Ir2Co3Ni (C2/m)

The starting structure is that of Ir (Fm-3m), with 1/2 of the Ir replaced by Co and 1/6 of the Ir replaced by Ni in one ordered arrangement.

Structure relaxed by PBEsol in the program VASP. Also run on that structure: all-electron LDA (FLEUR). Relaxed separately: the machine-learned potential SevenNet-0.

Computing times, on virtual CPUs of a shared server
Method | k-points | One run
PBEsol (VASP) | 14×7×14 | not given
LDA (FLEUR) | 14×7×14 | 23 min on 8 CPUs
SevenNet-0 | n/a | under 1 s on 1 CPU
One run is the wall time to compute the 6-atom cell from scratch, at fixed geometry with those k-points, plus any analysis of its bands, orbitals and charges, which differs between methods.

The density of states is a broadened average over interpolated bands, and can be 20% or more from the value at the Fermi level itself. The spins were started parallel, and another order may lie lower. The k-mesh alone can make changes of about 3% in the density of states, so its trend here is hardly resolved.

The crystal is monoclinic (C2/m). Its primitive cell in POSCAR format:
Ir2Co3Ni
1.0
0 2.5907 0
5.1026 0 -0.001
-1.202 -1.2954 -5.3557
Co Ni Ir
3 1 2
Direct
0 0.5 0
0.6652 0.338 0.3305
0.3348 0.662 0.6695
0 0 0
0.3361 0.1742 0.6722
0.6639 0.8258 0.3278

Formation energy (eV/atom): PBEsol gives 0.047, SevenNet-0 gives 0.037
Spin moment per atom (μB): PBEsol gives 0.90, LDA gives 0.78
Volume per atom (Å³): PBEsol gives 11.80, SevenNet-0 gives 12.16
Bulk modulus (GPa): SevenNet-0 gives 234
Density of states at E_F (states/eV per atom): PBEsol gives 1.33, LDA gives 1.40

It has no band gap in PBEsol, and the states at the Fermi level are mainly Co d and Ir d.

At 0 K, SevenNet-0 finds no imaginary vibration in a supercell of 48 atoms. In PBEsol it is unstable against its elements.